Relaxed structures: Al2Cu

One point defect at a time was put into Al2Cu: Al vacancy (next to 8 Al and 4 Cu); Al vacancy (next to 6 Al and 6 Cu); Cu vacancy. The perfect cell has 36 atoms. Its lattice was held, and the atoms relaxed.

A neutral Al vacancy (next to 8 Al and 4 Cu) in Al2Cu (Cmcm), 36-atom cell, relaxed in PBEsol:
{"group": "Amm2", "cell": {"a": 7.792, "b": 11.288, "c": 11.661}, "sites": [["Al", "2a", 0, 0, 0.9143], ["Al", "2b", 0.5, 0, 0.5914], ["Al", "2b", 0.5, 0, 0.9098], ["Al", "4c", 0.2411, 0, 0.7571], ["Al", "4c", 0.2541, 0, 0.0837], ["Al", "4d", 0, 0.1514, 0.41], ["Al", "4d", 0, 0.1705, 0.0829], ["Al", "4e", 0.5, 0.1641, 0.4117], ["Al", "4e", 0.5, 0.1759, 0.085], ["Al", "8f", 0.2339, 0.1526, 0.5794], ["Al", "8f", 0.2506, 0.1731, 0.2544], ["Cu", "2a", 0, 0, 0.241], ["Cu", "2b", 0.5, 0, 0.2453], ["Cu", "4c", 0.2581, 0, 0.4091], ["Cu", "4d", 0, 0.1701, 0.7552], ["Cu", "4e", 0.5, 0.1662, 0.7516], ["Cu", "8f", 0.2512, 0.1663, 0.9212]]}

A neutral Al vacancy (next to 6 Al and 6 Cu) in Al2Cu (Cmcm), 36-atom cell, relaxed in PBEsol:
{"group": "Amm2", "cell": {"a": 7.792, "b": 11.288, "c": 11.661}, "sites": [["Al", "2a", 0, 0, 0.5881], ["Al", "2b", 0.5, 0, 0.6245], ["Al", "2b", 0.5, 0, 0.8898], ["Al", "4c", 0.1884, 0, 0.7899], ["Al", "4c", 0.2462, 0, 0.0583], ["Al", "4d", 0, 0.1601, 0.4081], ["Al", "4d", 0, 0.1665, 0.069], ["Al", "4e", 0.5, 0.1511, 0.4161], ["Al", "4e", 0.5, 0.1646, 0.0781], ["Al", "8f", 0.2511, 0.1561, 0.2516], ["Al", "8f", 0.2522, 0.1636, 0.5906], ["Cu", "2a", 0, 0, 0.2269], ["Cu", "2b", 0.5, 0, 0.2412], ["Cu", "4c", 0.2454, 0, 0.4251], ["Cu", "4d", 0, 0.1813, 0.7412], ["Cu", "4e", 0.5, 0.1828, 0.7532], ["Cu", "8f", 0.2578, 0.1799, 0.9179]]}

A neutral Cu vacancy in Al2Cu (Cmcm), 36-atom cell, relaxed in PBEsol:
{"group": "Amm2", "cell": {"a": 7.792, "b": 11.288, "c": 11.661}, "sites": [["Al", "2a", 0, 0, 0.0791], ["Al", "2a", 0, 0, 0.7566], ["Al", "2b", 0.5, 0, 0.0804], ["Al", "2b", 0.5, 0, 0.7557], ["Al", "4c", 0.2494, 0, 0.9114], ["Al", "4c", 0.2496, 0, 0.5865], ["Al", "4d", 0, 0.165, 0.2541], ["Al", "4d", 0, 0.1664, 0.582], ["Al", "4e", 0.5, 0.1666, 0.2562], ["Al", "4e", 0.5, 0.1668, 0.5816], ["Al", "8f", 0.2486, 0.1636, 0.4108], ["Al", "8f", 0.2512, 0.1673, 0.0858], ["Cu", "2b", 0.5, 0, 0.4176], ["Cu", "4c", 0.2528, 0, 0.2463], ["Cu", "4d", 0, 0.1715, 0.9161], ["Cu", "4e", 0.5, 0.169, 0.9186], ["Cu", "8f", 0.2545, 0.1654, 0.7503]]}
